Ta6GaSi (P-6m2)

This crystal was built from Ti6GaSi (P-6m2) by replacing Ti by Ta.

Structure relaxed by r2SCAN in the program VASP. Also run on that structure: the hybrid HSE06 (VASP). Relaxed separately: PBEsol (GPAW) and the machine-learned potential PET-OMAD-S.

Computing times, on virtual CPUs of a shared Intel Xeon server
Method | k-points | One run
r2SCAN (VASP) | 7×7×8 | not given
PBEsol (GPAW) | 7×7×8 | 1.9 min on 2 CPUs
MS2 (VASP) | 7×7×8 | not given
TM (VASP) | 7×7×8 | not given
HSE06 (VASP) | 6×6×8 | not given
PET-OMAD-S | n/a | under 1 s on 1 CPU
One run is the wall time to compute the 8-atom cell from scratch, at fixed geometry with those k-points, plus any analysis of its bands, orbitals and charges, which differs between methods. HSE06 (VASP) takes its exact exchange from every second k-point along each axis.

A machine-learned potential finds that this structure, once disturbed, distorts and gains at least 105 meV per atom. Optical values are for the mean permittivity over polarisations, from direct transitions, broadened by 0.1 eV or more, and lack excitons, local fields and phonons. They have a k-mesh of their own (10×10×12), which can leave them a few per cent off. Free electrons have Gaussian fillings of 0.2 eV here, and an assumed damping of 0.1 eV. In tests on known metals, the reflectance of orange or red light was typically 5 points off, but up to 30 in coloured ones such as copper and gold. In tests on known crystals, the index and extinction at 193 nm were typically 0.1 off, and at times 0.6. HSE06 tends to make a metal's bands too wide and its moments too large, so a GGA is often nearer to measurement. The density of states is a broadened average over interpolated bands, and can be 20% or more from the value at the Fermi level itself.

data_Ta6GaSi
_symmetry_space_group_name_H-M 'P-6m2'
_symmetry_Int_Tables_number 187
_cell_length_a 5.73
_cell_length_b 5.73
_cell_length_c 4.808
_cell_angle_alpha 90
_cell_angle_beta 90
_cell_angle_gamma 120
loop_
_atom_site_label
_atom_site_fract_x
_atom_site_fract_y
_atom_site_fract_z
Si1 0 0 0.5
Ta1 0.1657 0.3314 0
Ta2 0.0076 0.5038 0.5
Ga1 0.6667 0.3333 0

Property | r2SCAN | HSE06 | PBEsol | PET-OMAD-S
Formation energy (eV/atom) | −0.061 | n/a | −0.069 | −0.133
Volume per atom (Å³) | 17.09 | n/a | 16.80 | 16.69
Reflectance at 589 nm (%) | 57.1 | n/a | 53.6 | n/a
Refractive index at 589 nm | 3.65 | n/a | 3.44 | n/a
Extinction coefficient at 193 nm | 2.53 | n/a | 2.45 | n/a
Density of states at E_F (states/eV per atom) | 1.09 | 0.73 | 1.24 | n/a

It has no band gap in r2SCAN, and the states at the Fermi level are mainly Ta d. It has none in HSE06 either.

At 0 K, PET-OMAD-S finds it unstable against strain.